Relaxed structures: SrCaNI

One point defect at a time was put into SrCaNI: Sr-on-Ca antisite; Sr vacancy; Ca interstitial. The perfect cell has 28 atoms. Its lattice was held, and the atoms relaxed.

SrCaNI (R3m), relaxed in r2SCAN+rVV10:
{"group": "R3m", "cell": {"a": 3.888, "c": 22.398}, "sites": [["Ca", "3a", 0, 0, 0.5552], ["I", "3a", 0, 0, 0.7819], ["N", "3a", 0, 0, 0.2741], ["Sr", "3a", 0, 0, 0.0005]]}

A neutral Sr-on-Ca antisite in SrCaNI (R3m), 28-atom cell, relaxed in r2SCAN:
{"group": "R3", "cell": {"a": 10.336, "c": 22.552}, "sites": [["Ca", "9b", 0.0476, 0.8116, 0.6514], ["Ca", "9b", 0.1422, 0.4314, 0.9846], ["I", "3a", 0, 0, 0.2105], ["I", "9b", 0.0492, 0.8057, 0.875], ["I", "9b", 0.1424, 0.429, 0.211], ["N", "3a", 0, 0, 0.7027], ["N", "9b", 0.0456, 0.8089, 0.3696], ["N", "9b", 0.1378, 0.4217, 0.7037], ["Sr", "3a", 0, 0, 0.4294], ["Sr", "3a", 0, 0, 0.9794], ["Sr", "9b", 0.0492, 0.8101, 0.0953], ["Sr", "9b", 0.1443, 0.4286, 0.4294]]}

A neutral Sr-on-Ca antisite in SrCaNI (R3m), 28-atom cell, relaxed in PBEsol:
{"group": "R3", "cell": {"a": 10.198, "c": 22.354}, "sites": [["Ca", "9b", 0.0475, 0.8114, 0.651], ["Ca", "9b", 0.1422, 0.4312, 0.9842], ["I", "3a", 0, 0, 0.2106], ["I", "9b", 0.0494, 0.8055, 0.8751], ["I", "9b", 0.1424, 0.429, 0.211], ["N", "3a", 0, 0, 0.7028], ["N", "9b", 0.0456, 0.8089, 0.3696], ["N", "9b", 0.138, 0.4219, 0.7037], ["Sr", "3a", 0, 0, 0.4297], ["Sr", "3a", 0, 0, 0.979], ["Sr", "9b", 0.0492, 0.8103, 0.0956], ["Sr", "9b", 0.1444, 0.4286, 0.4297]]}

A neutral Sr-on-Ca antisite in SrCaNI (R3m), 28-atom cell, relaxed in r2SCAN+rVV10:
{"group": "R3", "cell": {"a": 10.288, "c": 22.398}, "sites": [["Ca", "9b", 0.0443, 0.2354, 0.6824], ["Ca", "9b", 0.1447, 0.7142, 0.0155], ["I", "3a", 0, 0, 0.7895], ["I", "9b", 0.0467, 0.2377, 0.4557], ["I", "9b", 0.139, 0.716, 0.7915], ["N", "3a", 0, 0, 0.2973], ["N", "9b", 0.0495, 0.2449, 0.963], ["N", "9b", 0.1422, 0.7123, 0.2971], ["Sr", "3a", 0, 0, 0.0207], ["Sr", "3a", 0, 0, 0.5704], ["Sr", "9b", 0.0491, 0.2381, 0.237], ["Sr", "9b", 0.1436, 0.7159, 0.5711]]}

A neutral Sr vacancy in SrCaNI (R3m), 28-atom cell, spin-polarized, relaxed in r2SCAN:
{"group": "R3", "cell": {"a": 10.336, "c": 22.552}, "sites": [["Ca", "3a", 0, 0, 0.2713], ["Ca", "9b", 0.0561, 0.8198, 0.9359], ["Ca", "9b", 0.1456, 0.4333, 0.2704], ["I", "3a", 0, 0, 0.4958], ["I", "9b", 0.0481, 0.8104, 0.1637], ["I", "9b", 0.1451, 0.4285, 0.4976], ["N", "3a", 0, 0, 0.991], ["N", "9b", 0.0512, 0.7945, 0.6466], ["N", "9b", 0.1393, 0.4291, 0.9904], ["Sr", "9b", 0.049, 0.8081, 0.3821], ["Sr", "9b", 0.1417, 0.4247, 0.7163]]}

A neutral Sr vacancy in SrCaNI (R3m), 28-atom cell, spin-polarized, relaxed in PBEsol:
{"group": "R3", "cell": {"a": 10.198, "c": 22.354}, "sites": [["Ca", "3a", 0, 0, 0.271], ["Ca", "9b", 0.0556, 0.8183, 0.9354], ["Ca", "9b", 0.1466, 0.4343, 0.2703], ["I", "3a", 0, 0, 0.4956], ["I", "9b", 0.0486, 0.811, 0.1638], ["I", "9b", 0.1453, 0.4285, 0.4976], ["N", "3a", 0, 0, 0.9913], ["N", "9b", 0.0516, 0.7939, 0.6468], ["N", "9b", 0.1396, 0.4297, 0.9905], ["Sr", "9b", 0.0485, 0.807, 0.3823], ["Sr", "9b", 0.1421, 0.4238, 0.7164]]}

A neutral Sr vacancy in SrCaNI (R3m), 28-atom cell, spin-polarized, relaxed in r2SCAN+rVV10:
{"group": "R3", "cell": {"a": 10.288, "c": 22.398}, "sites": [["Ca", "3a", 0, 0, 0.7289], ["Ca", "9b", 0.0456, 0.2333, 0.3965], ["Ca", "9b", 0.153, 0.7228, 0.731], ["I", "3a", 0, 0, 0.5042], ["I", "9b", 0.0499, 0.2376, 0.1694], ["I", "9b", 0.1439, 0.7151, 0.5028], ["N", "3a", 0, 0, 0.009], ["N", "9b", 0.0439, 0.2377, 0.6763], ["N", "9b", 0.1282, 0.7178, 0.0201], ["Sr", "9b", 0.0506, 0.2422, 0.95], ["Sr", "9b", 0.1413, 0.7157, 0.2842]]}

A neutral Ca interstitial in SrCaNI (R3m), 28-atom cell, spin-polarized, relaxed in r2SCAN:
{"group": "R3", "cell": {"a": 10.336, "c": 22.552}, "sites": [["Ca", "3a", 0, 0, 0.0511], ["Ca", "3a", 0, 0, 0.4169], ["Ca", "9b", 0.037, 0.6079, 0.7497], ["Ca", "9b", 0.1339, 0.4317, 0.4164], ["I", "3a", 0, 0, 0.6459], ["I", "9b", 0.0532, 0.8156, 0.3049], ["I", "9b", 0.1325, 0.4222, 0.6363], ["N", "3a", 0, 0, 0.1456], ["N", "9b", 0.03, 0.8025, 0.8006], ["N", "9b", 0.1524, 0.438, 0.1345], ["Sr", "3a", 0, 0, 0.8604], ["Sr", "9b", 0.0548, 0.819, 0.5307], ["Sr", "9b", 0.147, 0.4304, 0.8563]]}

A neutral Ca interstitial in SrCaNI (R3m), 28-atom cell, spin-polarized, relaxed in PBEsol:
{"group": "R3", "cell": {"a": 10.198, "c": 22.354}, "sites": [["Ca", "3a", 0, 0, 0.0468], ["Ca", "3a", 0, 0, 0.4161], ["Ca", "9b", 0.0383, 0.608, 0.7495], ["Ca", "9b", 0.1377, 0.4324, 0.4167], ["I", "3a", 0, 0, 0.6458], ["I", "9b", 0.052, 0.8152, 0.3046], ["I", "9b", 0.1289, 0.4175, 0.6377], ["N", "3a", 0, 0, 0.1415], ["N", "9b", 0.034, 0.8046, 0.801], ["N", "9b", 0.1501, 0.4364, 0.1344], ["Sr", "3a", 0, 0, 0.8625], ["Sr", "9b", 0.0534, 0.8181, 0.5313], ["Sr", "9b", 0.1471, 0.431, 0.8566]]}

A neutral Ca interstitial in SrCaNI (R3m), 28-atom cell, spin-polarized, relaxed in r2SCAN+rVV10:
{"group": "R3", "cell": {"a": 10.288, "c": 22.398}, "sites": [["Ca", "3a", 0, 0, 0.5838], ["Ca", "3a", 0, 0, 0.9493], ["Ca", "9b", 0.0361, 0.2352, 0.2504], ["Ca", "9b", 0.0968, 0.7252, 0.5839], ["I", "3a", 0, 0, 0.3541], ["I", "9b", 0.0442, 0.2454, 0.03], ["I", "9b", 0.1491, 0.7198, 0.3619], ["N", "3a", 0, 0, 0.8544], ["N", "9b", 0.0474, 0.2289, 0.5324], ["N", "9b", 0.1362, 0.6975, 0.866], ["Sr", "3a", 0, 0, 0.139], ["Sr", "9b", 0.0502, 0.2368, 0.81], ["Sr", "9b", 0.1519, 0.7207, 0.1358]]}
